Relaxed structures: Zr6CN3

A uniaxial stress strained Zr6CN3 along [0001]. Positive strain is tensile. The atoms and the rest of the lattice relaxed, so that the only stress is the imposed one.

Zr6CN3 (R3), relaxed in r2SCAN (VASP):
{"group": "R3", "cell": {"a": 5.675, "c": 15.83}, "sites": [["C", "3a", 0, 0, 0.1604], ["N", "3a", 0, 0, 0.3386], ["N", "3a", 0, 0, 0.6618], ["N", "3a", 0, 0, 0.839], ["Zr", "9b", 0.0074, 0.6669, 0.9164], ["Zr", "9b", 0.0125, 0.3416, 0.417]]}

Zr6CN3 (R3), relaxed in LDA (CP2K):
{"group": "R3", "cell": {"a": 5.588, "c": 15.567}, "sites": [["C", "3a", 0, 0, 0.1604], ["N", "3a", 0, 0, 0.3384], ["N", "3a", 0, 0, 0.6615], ["N", "3a", 0, 0, 0.8393], ["Zr", "9b", 0.0069, 0.6669, 0.9166], ["Zr", "9b", 0.0125, 0.3414, 0.4169]]}

Zr6CN3 (R3), +0.75% uniaxial strain along [0001], relaxed in r2SCAN (VASP):
{"group": "R3", "cell": {"a": 5.665, "c": 15.949}, "sites": [["C", "3a", 0, 0, 0.1606], ["N", "3a", 0, 0, 0.3385], ["N", "3a", 0, 0, 0.662], ["N", "3a", 0, 0, 0.8388], ["Zr", "9b", 0.0075, 0.667, 0.9163], ["Zr", "9b", 0.0125, 0.3417, 0.417]]}

Zr6CN3 (R3), +0.75% uniaxial strain along [0001], relaxed in LDA (CP2K):
{"group": "R3", "cell": {"a": 5.577, "c": 15.683}, "sites": [["C", "3a", 0, 0, 0.8394], ["N", "3a", 0, 0, 0.1609], ["N", "3a", 0, 0, 0.3384], ["N", "3a", 0, 0, 0.6617], ["Zr", "9b", 0.0003, 0.6737, 0.7501], ["Zr", "9b", 0.0043, 0.3251, 0.2497]]}

Zr6CN3 (R3), +1.5% uniaxial strain along [0001], relaxed in r2SCAN (VASP):
{"group": "R3", "cell": {"a": 5.655, "c": 16.067}, "sites": [["C", "3a", 0, 0, 0.1608], ["N", "3a", 0, 0, 0.3383], ["N", "3a", 0, 0, 0.6621], ["N", "3a", 0, 0, 0.8386], ["Zr", "9b", 0.0076, 0.667, 0.9163], ["Zr", "9b", 0.0126, 0.3418, 0.4171]]}

Zr6CN3 (R3), +1.5% uniaxial strain along [0001], relaxed in LDA (CP2K):
{"group": "R3", "cell": {"a": 5.566, "c": 15.8}, "sites": [["C", "3a", 0, 0, 0.1607], ["N", "3a", 0, 0, 0.3382], ["N", "3a", 0, 0, 0.6618], ["N", "3a", 0, 0, 0.8389], ["Zr", "9b", 0.0071, 0.667, 0.9165], ["Zr", "9b", 0.0125, 0.3416, 0.417]]}

Zr6CN3 (R3), +2.25% uniaxial strain along [0001], relaxed in r2SCAN (VASP):
{"group": "R3", "cell": {"a": 5.645, "c": 16.186}, "sites": [["C", "3a", 0, 0, 0.161], ["N", "3a", 0, 0, 0.3381], ["N", "3a", 0, 0, 0.6623], ["N", "3a", 0, 0, 0.8384], ["Zr", "9b", 0.0078, 0.667, 0.9163], ["Zr", "9b", 0.0126, 0.3419, 0.4171]]}

Zr6CN3 (R3), +2.25% uniaxial strain along [0001], relaxed in LDA (CP2K):
{"group": "R3", "cell": {"a": 5.556, "c": 15.917}, "sites": [["C", "3a", 0, 0, 0.1609], ["N", "3a", 0, 0, 0.338], ["N", "3a", 0, 0, 0.6619], ["N", "3a", 0, 0, 0.8387], ["Zr", "9b", 0.0072, 0.667, 0.9165], ["Zr", "9b", 0.0126, 0.3418, 0.417]]}

Zr6CN3 (R3), +2.25% uniaxial strain along [0001], other dimensions held, relaxed in r2SCAN (VASP):
{"group": "R3", "cell": {"a": 5.675, "c": 16.186}, "sites": [["C", "3a", 0, 0, 0.8391], ["N", "3a", 0, 0, 0.1615], ["N", "3a", 0, 0, 0.3377], ["N", "3a", 0, 0, 0.6617], ["Zr", "9b", 0.0003, 0.6748, 0.7504], ["Zr", "9b", 0.004, 0.3244, 0.2496]]}

Zr6CN3 (R3), +2.25% uniaxial strain along [0001], other dimensions held, relaxed in LDA (CP2K):
{"group": "R3", "cell": {"a": 5.588, "c": 15.917}, "sites": [["C", "3a", 0, 0, 0.1607], ["N", "3a", 0, 0, 0.3382], ["N", "3a", 0, 0, 0.6618], ["N", "3a", 0, 0, 0.8389], ["Zr", "9b", 0.0077, 0.667, 0.9165], ["Zr", "9b", 0.013, 0.3421, 0.417]]}
